Relaxed structures: BeHg3S4

In BeHg3S4, one Hg atom in 12 (site 3 of 3) was replaced by Al, In or Sb. All runs used one cell of 32 atoms, in which the atoms and the lattice relaxed.

BeHg3S4 (P1), relaxed in r2SCAN:
32
Lattice="6.6644 -5.9056 0.0849 5.5458 1.9686 6.9504 -7.7829 -1.9684 6.7805" pbc="T T T"
Hg 3.039 -1.969 1.803
S 5.544 -5.905 2.223
Hg 6.27 -3.936 3.637
Hg -0.394 -1.968 3.552
S 2.028 -5.906 4.197
S 2.028 -1.968 4.197
S 8.692 -3.937 4.282
Be 2.478 -3.937 5.242
Be -4.186 -1.968 5.157
Be 2.478 0 5.242
S 4.535 -3.937 5.545
S -2.129 -1.969 5.46
S 4.535 0 5.545
Hg -1.144 -3.937 6.727
Hg 5.52 -5.906 6.812
Hg 5.52 -1.969 6.812
S -5.297 -1.969 6.967
S 1.367 -3.937 7.052
S 8.032 -1.969 7.137
S 1.367 0 7.052
Hg 1.92 -5.906 8.668
Hg 1.92 -1.969 8.668
Hg 8.585 -3.937 8.753
S -2.239 -3.937 9.004
S 4.425 -5.905 9.089
S 4.425 -1.968 9.089
Hg -1.513 -1.968 10.418
Hg 5.152 -3.936 10.502
S 0.909 -1.968 11.063
Be 1.36 -3.937 12.107
S 3.417 -3.937 12.41
Hg 4.402 -5.906 13.677

BeHg3S4 (started in P1), relaxed in PBEsol (doubtful: it relaxed to a cell whose proportions differ from the given one's by over 8%):
{"group": "Cm", "cell": {"a": 13.211, "b": 3.912, "c": 6.889, "beta": 98.63}, "sites": [["Be", "2a", 0.2488, 0, 0.7555], ["Hg", "2a", 0.0136, 0.5, 0.5177], ["Hg", "2a", 0.2498, 0.5, 0.2552], ["Hg", "2a", 0.4963, 0.5, 0.9804], ["S", "2a", 0.1884, 0, 0.0232], ["S", "2a", 0.2034, 0.5, 0.6061], ["S", "2a", 0.4076, 0, 0.7983], ["S", "2a", 0.4424, 0.5, 0.3137]]}

Al substituting for Hg (site 3 of 3) in BeHg3S4 (P1), 1 in 12, relaxed in r2SCAN:
32
Lattice="6.5459 -5.9309 0.0364 5.5162 2.1096 6.9322 -7.7346 -2.0224 6.7328" pbc="T T T"
Hg 2.984 -1.931 1.837
S 5.46 -5.823 2.226
Al 6.017 -4.053 3.491
Hg -0.504 -2.009 3.556
S 1.994 -5.897 4.142
S 8.181 -4.217 4.123
S 1.978 -2.023 4.194
Be 2.486 -3.957 5.13
Be -4.157 -1.882 5.135
Be 2.308 -0.044 5.15
S 4.628 -3.938 5.311
S -2.109 -1.997 5.54
S 4.392 0.145 5.462
Hg -0.994 -4.054 6.631
Hg 5.472 -1.84 6.609
Hg -1.15 0.004 6.778
S -5.285 -1.993 6.926
S 1.477 -3.958 7.017
S 1.354 0.056 7.048
S 7.976 -1.748 7.074
Hg 8.435 -3.856 8.596
Hg 1.964 -1.941 8.594
Hg 1.689 -6.004 8.663
S 4.242 -5.91 9.044
S -2.105 -4.191 9.031
S 4.479 -1.844 8.958
Hg 5.109 -3.899 10.293
Hg -1.562 -2.041 10.307
S 0.886 -1.663 10.99
S 3.364 -3.799 12.276
Be 1.438 -3.206 12.257
Hg -2.277 0.046 13.46

Al substituting for Hg (site 3 of 3) in BeHg3S4 (P1), 1 in 12, relaxed in PBEsol (doubtful: it relaxed to a cell whose proportions differ from the given one's by over 8%):
32
Lattice="6.5077 -5.9011 0.0344 5.459 2.0733 6.8528 -7.6763 -1.9958 6.6756" pbc="T T T"
Hg 2.985 -1.945 1.803
S 5.43 -5.803 2.206
Al 5.993 -4.026 3.463
Hg -0.481 -1.992 3.516
S 1.981 -5.871 4.1
S 8.166 -4.163 4.092
S 1.972 -2.012 4.143
Be 2.454 -3.941 5.074
Be -4.13 -1.882 5.074
Be 2.293 -0.048 5.085
S 4.582 -3.917 5.27
S 4.362 0.131 5.418
S -2.088 -1.978 5.472
Hg -1.024 -4.003 6.584
Hg 5.416 -1.847 6.552
Hg -1.146 0.014 6.697
S 1.442 -3.941 6.946
S -5.236 -1.993 6.868
S 7.899 -1.787 7.004
S 1.338 0.052 6.972
Hg 8.37 -3.853 8.517
Hg 1.931 -1.934 8.487
Hg 1.687 -5.969 8.556
S 4.214 -5.888 8.943
S -2.099 -4.138 8.947
S 4.422 -1.852 8.871
Hg 5.045 -3.887 10.194
Hg -1.561 -2.009 10.229
S 0.875 -1.687 10.867
Be 1.403 -3.261 12.106
S 3.341 -3.806 12.156
Hg 4.242 -5.847 13.383

In substituting for Hg (site 3 of 3) in BeHg3S4 (P1), 1 in 12, relaxed in r2SCAN:
32
Lattice="6.6714 -5.9238 0.0804 5.5479 1.9762 6.9929 -7.7883 -1.9656 6.8211" pbc="T T T"
Hg 3.016 -1.962 1.82
S 5.606 -5.912 2.257
In 6.155 -3.949 3.624
Hg -0.413 -2.022 3.629
S 2.06 -5.914 4.235
S 2.042 -1.986 4.234
S 8.579 -3.949 4.29
Be 2.506 -3.949 5.245
Be -4.18 -1.966 5.197
Be 2.452 -0.05 5.28
S -2.127 -1.981 5.536
S 4.601 -3.943 5.572
S 4.507 0.022 5.574
Hg -1.091 -4.016 6.7
Hg -1.117 -0.049 6.839
Hg 5.56 -1.892 6.88
S -5.294 -1.973 7.001
S 1.409 -3.938 7.064
S 1.389 0.001 7.1
S 8.065 -1.962 7.174
Hg 1.871 -5.916 8.708
Hg 1.898 -1.987 8.733
Hg 8.572 -3.946 8.802
S 4.391 -5.914 9.148
S -2.178 -3.963 9.059
S 4.43 -1.955 9.129
Hg 5.197 -3.933 10.51
Hg -1.53 -1.928 10.502
S 0.905 -1.945 11.143
Be 1.339 -3.867 12.18
S 3.4 -3.956 12.423
Hg 4.426 -5.884 13.712

In substituting for Hg (site 3 of 3) in BeHg3S4 (P1), 1 in 12, relaxed in PBEsol (doubtful: it relaxed to a cell whose proportions differ from the given one's by over 8%):
32
Lattice="6.6176 -5.8864 0.0741 5.4962 1.9623 6.9123 -7.73 -1.9519 6.7537" pbc="T T T"
Hg 2.993 -1.959 1.79
S 5.543 -5.882 2.225
In 6.109 -3.924 3.584
Hg -0.409 -1.999 3.587
S 2.036 -5.878 4.185
S 8.535 -3.922 4.237
S 2.027 -1.969 4.184
Be -4.157 -1.952 5.127
Be 2.465 -3.923 5.176
Be 2.427 -0.032 5.208
S 4.549 -3.922 5.521
S -2.11 -1.965 5.474
S 4.476 0.02 5.519
Hg -1.1 -3.976 6.641
Hg 5.5 -1.898 6.798
Hg -1.114 -0.042 6.759
S -5.253 -1.962 6.935
S 1.384 -3.909 6.995
S 1.372 0.006 7.028
S 7.987 -1.953 7.091
Hg 1.871 -5.877 8.594
Hg 1.886 -1.967 8.625
Hg 8.49 -3.915 8.697
S -2.181 -3.926 8.964
S 4.39 -1.944 9.034
S 4.36 -5.882 9.051
Hg 5.126 -3.911 10.406
Hg -1.523 -1.925 10.398
S 0.899 -1.938 11.015
Be 1.315 -3.865 12.03
S 3.37 -3.932 12.3
Hg 4.38 -5.85 13.573

Sb substituting for Hg (site 3 of 3) in BeHg3S4 (P1), 1 in 12, relaxed in r2SCAN:
32
Lattice="6.8492 -5.8293 0.0906 5.7171 1.9569 6.9592 -7.9984 -1.9487 6.7657" pbc="T T T"
Hg 2.941 -2.032 1.791
S 5.595 -5.729 2.239
Hg -0.444 -1.927 3.594
Sb 6.249 -3.894 3.757
S 1.987 -5.848 4.214
S 9.267 -3.851 4.228
S 2.033 -1.904 4.176
Be -4.312 -1.972 5.143
Be 2.389 -3.867 5.21
Be 2.687 0.127 5.185
S -2.227 -1.935 5.485
S 4.456 -3.893 5.558
S 4.737 -0.032 5.602
Hg -1.01 -0.025 6.698
Hg -1.111 -3.844 6.772
Hg 5.775 -1.983 6.877
S -5.427 -1.959 6.954
S 8.296 -1.984 7.047
S 1.489 0.056 6.959
S 1.378 -3.856 7.062
Hg 2.116 -5.83 8.604
Hg 2.042 -1.869 8.655
Hg 8.649 -3.877 8.809
S 4.65 -5.887 9.02
S -2.411 -3.963 9.068
S 4.571 -1.917 9.087
Hg 5.211 -3.927 10.523
Hg -1.481 -1.933 10.491
S 0.984 -1.948 11.038
Be 1.522 -3.932 12.037
S 3.561 -3.825 12.485
Hg -2.211 0.018 13.547

Sb substituting for Hg (site 3 of 3) in BeHg3S4 (P1), 1 in 12, relaxed in PBEsol (doubtful: it relaxed to a cell whose proportions differ from the given one's by over 8%):
32
Lattice="6.7716 -5.812 0.0246 5.5834 1.9466 6.8058 -7.9681 -1.9376 6.7451" pbc="T T T"
Hg 2.969 -2.035 1.752
S 5.597 -5.679 2.172
Hg -0.491 -1.908 3.548
Sb 6.25 -3.9 3.792
S 9.077 -3.853 4.006
S 1.944 -5.825 4.127
S 1.974 -1.895 4.098
Be 2.28 -3.85 5.131
Be -4.314 -1.961 5.086
Be 2.567 0.078 5.059
S -2.244 -1.93 5.427
S 4.307 -3.877 5.522
S 4.61 -0.012 5.478
Hg -1.082 0.01 6.605
Hg -1.236 -3.861 6.7
Hg 5.617 -1.984 6.716
S 1.401 0.072 6.849
S 1.247 -3.835 6.95
S -5.405 -1.978 6.898
S 8.125 -1.974 6.853
Hg 2.039 -5.799 8.383
Hg 1.914 -1.865 8.497
Hg 8.562 -3.835 8.601
S 4.517 -5.871 8.853
S 4.421 -1.902 8.913
S -2.397 -3.995 9.001
Hg 5.069 -3.9 10.307
Hg -1.609 -1.944 10.367
S 0.856 -1.941 10.848
Be 1.354 -3.902 11.819
S 3.389 -3.844 12.229
Hg 4.463 -5.783 13.424
